Relaxed structures: Mg2Zn3O5

In Mg2Zn3O5, one Mg atom in 6 was replaced by Cu, Ag or In. All runs used one cell of 30 atoms, in which the atoms and the lattice relaxed.

Mg2Zn3O5 (Imm2), relaxed in r2SCAN:
{"group": "Imm2", "cell": {"a": 3.234, "b": 16.141, "c": 4.521}, "sites": [["Mg", "4d", 0, 0.1003, 0.0016], ["O", "2a", 0, 0, 0.7544], ["O", "4d", 0, 0.1995, 0.7501], ["O", "4d", 0, 0.4002, 0.7472], ["Zn", "2b", 0, 0.5, 0.0019], ["Zn", "4d", 0, 0.3001, 0.9979]]}

Cu substituting for Mg in Mg2Zn3O5 (Imm2), 1 in 6, spin-polarized, relaxed in r2SCAN:
30
Lattice="-3.2633 0.0022 -4.4413 -6.5217 -0.0015 4.4379 -1.6321 8.1243 -2.2241" pbc="T T T"
O -6.517 8.121 -5.558
Mg -3.28 6.51 -4.453
Mg -6.524 6.498 -4.441
O -4.882 3.251 -3.358
O -8.133 6.514 -3.322
O -4.899 6.515 -3.343
Mg -4.871 1.633 -2.255
Mg -1.668 1.633 -2.26
Zn -8.133 4.889 -2.197
Zn -4.891 4.878 -2.239
Zn -1.656 4.861 -2.246
O -6.457 1.623 -1.135
O -3.268 1.624 -1.127
O -9.805 4.9 -1.138
O -6.499 4.879 -1.088
O -3.269 4.87 -1.106
O -6.519 8.104 -1.05
Zn -9.791 3.262 -0.064
Zn -6.499 0.014 0.028
Zn -3.277 0.015 0.023
Zn -6.494 3.24 0.011
Zn -3.284 3.236 0.014
Mg -6.508 6.484 0.045
O -8.169 0.004 1.088
O -8.17 3.239 1.063
O -8.173 6.486 1.075
O -4.89 3.256 1.162
Zn -8.162 8.112 2.181
Cu -4.879 1.603 2.341
O -6.578 1.617 3.265

Cu substituting for Mg in Mg2Zn3O5 (Imm2), 1 in 6, spin-polarized, relaxed in PBE:
30
Lattice="-3.2974 0.0025 -4.5172 -6.5891 -0.0043 4.5132 -1.6472 8.2219 -2.2642" pbc="T T T"
O -6.585 8.219 -5.645
Mg -6.591 6.577 -4.516
Mg -3.308 6.585 -4.521
O -4.932 3.286 -3.409
O -8.222 6.592 -3.39
O -4.948 6.591 -3.404
Mg -4.927 1.652 -2.286
Mg -1.672 1.652 -2.289
Zn -4.941 4.937 -2.277
Zn -1.665 4.924 -2.278
Zn -8.222 4.95 -2.244
O -6.534 1.64 -1.152
O -3.3 1.642 -1.15
O -6.572 4.941 -1.112
O -3.301 4.934 -1.124
O -9.899 4.955 -1.146
O -6.59 8.188 -1.085
Zn -9.884 3.292 -0.058
Zn -6.583 0.013 0.017
Zn -3.303 0.014 0.018
Zn -6.575 3.278 -0.002
Zn -3.31 3.275 0.006
Mg -6.58 6.561 0.041
O -8.25 -0.002 1.126
O -8.25 3.275 1.097
O -8.252 6.564 1.098
O -4.944 3.305 1.165
Zn -8.238 8.209 2.228
Cu -4.933 1.616 2.32
O -6.636 1.63 3.334

Ag substituting for Mg in Mg2Zn3O5 (Imm2), 1 in 6, spin-polarized, relaxed in r2SCAN:
30
Lattice="-3.262 -0.001 -4.479 -6.5198 0.0016 4.4759 -1.6315 8.2231 -2.2373" pbc="T T T"
O -6.522 8.216 -5.568
Mg -6.528 6.577 -4.465
Mg -3.26 6.58 -4.458
O -8.153 6.61 -3.361
O -4.889 6.567 -3.372
O -4.892 3.291 -3.347
Mg -4.872 1.648 -2.247
Mg -1.652 1.648 -2.244
Zn -4.897 4.935 -2.246
Zn -1.635 4.927 -2.232
Zn -8.145 5.038 -2.183
Zn -11.41 8.218 -2.238
Zn -8.185 8.223 -2.238
Zn -4.865 8.201 -2.246
O -6.516 7.951 -1.186
O -3.263 1.643 -1.104
O -6.518 4.914 -1.106
O -9.789 4.955 -1.096
O -3.263 4.953 -1.117
O -9.793 8.22 -1.087
O -6.382 1.643 -1.027
Zn -9.78 3.296 -0.02
Zn -6.554 3.286 -0.013
Zn -3.238 3.307 -0.02
Mg -6.519 6.486 0.065
O -8.163 3.29 1.133
O -4.888 3.551 1.055
O -8.158 6.569 1.135
Ag -4.886 1.639 1.969
O -6.631 1.644 3.421

Ag substituting for Mg in Mg2Zn3O5 (Imm2), 1 in 6, spin-polarized, relaxed in PBE:
30
Lattice="-3.3036 -0.0012 -4.549 -6.605 0.0011 4.5473 -1.6516 8.3109 -2.2724" pbc="T T T"
Zn -4.955 8.302 -6.814
O -6.608 8.301 -5.649
Mg -6.611 6.646 -4.531
Mg -3.301 6.65 -4.528
O -4.956 3.325 -3.397
O -4.95 6.638 -3.431
O -8.258 6.679 -3.417
Mg -4.936 1.665 -2.282
Mg -1.671 1.666 -2.282
Zn -4.959 4.991 -2.28
Zn -1.656 4.983 -2.268
Zn -8.289 8.309 -2.27
Zn -4.925 8.293 -2.282
Zn -8.25 5.085 -2.221
O -6.597 8.042 -1.206
O -3.304 1.66 -1.134
O -9.914 5.009 -1.113
O -6.603 4.971 -1.122
O -3.303 5.008 -1.134
O -9.918 8.306 -1.101
O -6.459 1.66 -1.043
Zn -9.909 3.33 -0.017
Zn -6.636 3.321 -0.011
Zn -3.278 3.335 -0.022
Mg -6.604 6.562 0.065
O -4.948 3.579 1.07
O -8.263 6.641 1.146
O -8.268 3.323 1.151
Ag -4.947 1.652 2.029
O -6.732 1.659 3.482

In substituting for Mg in Mg2Zn3O5 (Imm2), 1 in 6, relaxed in r2SCAN:
30
Lattice="-3.2646 -0.0005 -4.5619 -6.5338 -0.0004 4.5652 -1.6316 8.1473 -2.2806" pbc="T T T"
Zn -4.913 8.096 -6.799
O -6.537 8.138 -5.665
Zn -3.282 3.304 -4.535
Mg -6.531 6.505 -4.547
Mg -3.263 6.507 -4.546
O -4.907 3.253 -3.405
O -8.17 6.526 -3.447
O -4.892 6.508 -3.445
Mg -4.863 1.631 -2.281
Mg -1.666 1.631 -2.292
Zn -8.168 4.943 -2.267
Zn -4.898 4.894 -2.285
Zn -8.194 8.096 -2.265
Zn -4.85 8.127 -2.308
O -6.537 4.898 -1.155
O -3.258 4.913 -1.156
O -6.517 8.042 -1.175
O -6.448 1.622 -1.084
O -3.26 1.622 -1.149
O -9.799 4.902 -1.135
O -9.803 8.138 -1.111
Zn -3.216 3.277 -0.054
Zn -6.563 3.307 -0.007
Mg -6.532 6.464 0.025
O -8.17 3.251 1.149
O -4.883 3.365 1.07
O -8.162 6.517 1.128
In -4.907 1.645 2.273
Zn -8.162 4.892 2.278
O -6.625 1.622 3.483

In substituting for Mg in Mg2Zn3O5 (Imm2), 1 in 6, relaxed in PBE:
30
Lattice="-3.3075 -0.0008 -4.6205 -6.619 0 4.6233 -1.6532 8.2521 -2.3093" pbc="T T T"
Zn -4.977 8.198 -6.884
O -6.623 8.243 -5.734
Zn -3.325 3.347 -4.592
Mg -6.617 6.589 -4.605
Mg -3.305 6.592 -4.603
O -8.276 6.609 -3.495
O -4.957 6.594 -3.494
O -4.971 3.292 -3.447
Mg -4.927 1.652 -2.312
Mg -1.687 1.652 -2.322
Zn -8.275 5.007 -2.294
Zn -4.962 4.959 -2.316
Zn -8.304 8.198 -2.294
Zn -4.911 8.232 -2.34
O -3.302 1.642 -1.171
O -6.621 4.965 -1.166
O -3.302 4.978 -1.166
O -6.604 8.147 -1.187
O -6.534 1.642 -1.103
O -9.926 4.969 -1.147
O -9.93 8.243 -1.12
Zn -3.257 3.316 -0.056
Zn -6.651 3.35 -0.007
Mg -6.618 6.549 0.028
O -4.948 3.401 1.089
O -8.269 6.603 1.139
O -8.277 3.292 1.165
In -4.971 1.663 2.303
Zn -8.27 4.957 2.309
O -6.71 1.643 3.521
